Crystal record: Ca2Pb3Ge3 (P-4m2)

This crystal was built from Ca2Pb3Si3 (P-4m2; itself made from NaPb3 by substitution) by replacing Si by Ge.

We optimised the atoms and lattice with plane-wave PBEsol in GPAW, keeping the symmetry. For comparison we relaxed it with the machine-learned potential PET-MAD-S 1.6.

Computing times, on virtual CPUs of a shared server
Method | k-points | One run
PBEsol (GPAW) | 8×8×4 | 2.8 min on 2 CPUs
PET-MAD-S 1.6 | n/a | under 1 s on 1 CPU
One run is the wall time to compute the 8-atom cell from scratch, at fixed geometry with those k-points, plus any analysis of its bands, orbitals and charges, which differs between methods.

A machine-learned potential finds that this structure, once disturbed, distorts and gains at least 22 meV per atom. The density of states is a broadened average over interpolated bands, and can be 20% or more from the value at the Fermi level itself.

{"space_group": "P-4m2 (No. 115)", "abc_angstrom": [4.581, 4.581, 9.215], "angles": [90, 90, 90], "sites": [["Ge", "2g", 0.5, 0, 0.2604], ["Ge", "1c", 0.5, 0.5, 0.5], ["Ca", "1a", 0, 0, 0], ["Ca", "1d", 0, 0, 0.5], ["Pb", "1b", 0.5, 0.5, 0], ["Pb", "2g", 0, 0.5, 0.2587]]}

At 0 K, PET-MAD-S 1.6 finds it unstable, with imaginary vibration at the zone centre (down to 73i cm⁻¹).

Property | Method and value
Formation energy (eV/atom) | PBEsol gives −0.270, PET-MAD-S 1.6 gives −0.203
Volume per atom (Å³) | PBEsol gives 24.17, PET-MAD-S 1.6 gives 25.04
Density of states at E_F (states/eV per atom) | PBEsol gives 0.36

It has no band gap in PBEsol, and the states at the Fermi level are mainly Pb p and Ge p.